Relaxed structures: Cs2PtI6

One point defect at a time was put into Cs2PtI6: Cs vacancy; Pt vacancy. The perfect cell has 36 atoms. Its lattice was held, and the atoms relaxed.

Cs2PtI6 (Fm-3m), relaxed in PBEsol (GPAW):
{"group": "Fm-3m", "cell": {"a": 11.29}, "sites": [["Cs", "8c", 0.25, 0.25, 0.25], ["I", "24e", 0, 0, 0.2377], ["Pt", "4a", 0, 0, 0]]}

A neutral Cs vacancy in Cs2PtI6 (Fm-3m), 36-atom cell, spin-polarized, relaxed in PBEsol (GPAW):
{"group": "P-43m", "cell": {"a": 11.29}, "sites": [["Cs", "1b", 0.5, 0.5, 0.5], ["Cs", "3c", 0, 0.5, 0.5], ["Cs", "3d", 0, 0, 0.5], ["I", "12i", 0.0138, 0.2506, 0.7494], ["I", "12i", 0.2505, 0.2505, 0.5113], ["Pt", "4e", 0.2508, 0.2508, 0.7492]]}

A neutral Pt vacancy in Cs2PtI6 (Fm-3m), 36-atom cell, relaxed in PBEsol (GPAW):
{"group": "Pm-3m", "cell": {"a": 11.29}, "sites": [["Cs", "8g", 0.2456, 0.2456, 0.2456], ["I", "6e", 0, 0, 0.2747], ["I", "6f", 0.2374, 0.5, 0.5], ["I", "12h", 0, 0.2621, 0.5], ["Pt", "3c", 0, 0.5, 0.5]]}
